Relaxed structures: Cu2As

One point defect at a time was put into Cu2As: As vacancy; Cu interstitial; N interstitial. The perfect cell has 24 atoms. Its lattice was held, and the atoms relaxed.

Cu2As (P4/nmm), relaxed in PBEsol (Quantum ESPRESSO):
{"group": "P4/nmm", "origin": 2, "cell": {"a": 3.748, "c": 5.847}, "sites": [["As", "2c", 0.25, 0.25, 0.7083], ["Cu", "2a", 0.25, 0.75, 0], ["Cu", "2c", 0.25, 0.25, 0.2966]]}

A neutral As vacancy in Cu2As (P4/nmm), 24-atom cell, relaxed in PBEsol (Quantum ESPRESSO):
{"group": "I4mm", "cell": {"a": 7.497, "c": 11.695}, "sites": [["As", "2a", 0, 0, 0.8542], ["As", "4b", 0, 0.5, 0.3532], ["As", "8c", 0.2423, 0.2423, 0.1471], ["Cu", "2a", 0, 0, 0.1469], ["Cu", "2a", 0, 0, 0.6503], ["Cu", "4b", 0, 0.5, 0.147], ["Cu", "8c", 0.2389, 0.2389, 0.3524], ["Cu", "8d", 0, 0.2457, 0.504], ["Cu", "8d", 0, 0.2522, 0.9949]]}

A neutral Cu interstitial in Cu2As (P4/nmm), 24-atom cell, relaxed in PBEsol (Quantum ESPRESSO):
{"group": "I-4m2", "cell": {"a": 7.497, "c": 11.695}, "sites": [["As", "8i", 0, 0.2297, 0.356], ["As", "8i", 0, 0.2597, 0.8556], ["Cu", "2a", 0, 0, 0], ["Cu", "2b", 0, 0, 0.5], ["Cu", "2c", 0, 0.5, 0.25], ["Cu", "4f", 0, 0.5, 0.014], ["Cu", "8g", 0.249, 0.249, 0], ["Cu", "8i", 0, 0.2199, 0.1488], ["Cu", "8i", 0, 0.2563, 0.6471]]}

A neutral N interstitial in Cu2As (P4/nmm), 24-atom cell, relaxed in PBEsol (Quantum ESPRESSO):
25
Lattice="0 7.4968 0 -7.4968 0 0 3.7484 3.7484 5.8474" pbc="T T T"
Cu -7.476 3.663 0.016
Cu -5.62 5.55 0.049
Cu -1.961 5.644 0.015
Cu -0.072 7.5 0.049
Cu -1.914 1.865 0.062
Cu -3.757 3.708 0.062
N -4.784 0.84 1.146
As -0.071 1.873 1.72
Cu -5.64 3.668 1.73
Cu -1.845 3.777 1.748
As -0.108 5.516 1.693
As -3.75 5.55 1.719
Cu -1.954 7.478 1.73
As -3.613 2.007 1.958
Cu -5.965 7.153 1.97
As -1.962 3.661 4.132
As 1.864 3.733 4.119
Cu -3.847 5.563 4.106
Cu 0.088 5.71 4.065
As -1.89 7.487 4.119
Cu -0.061 9.273 4.106
As 1.887 7.51 4.27
Cu -3.779 9.342 4.285
Cu 0.042 3.711 5.674
Cu -1.911 5.665 5.674
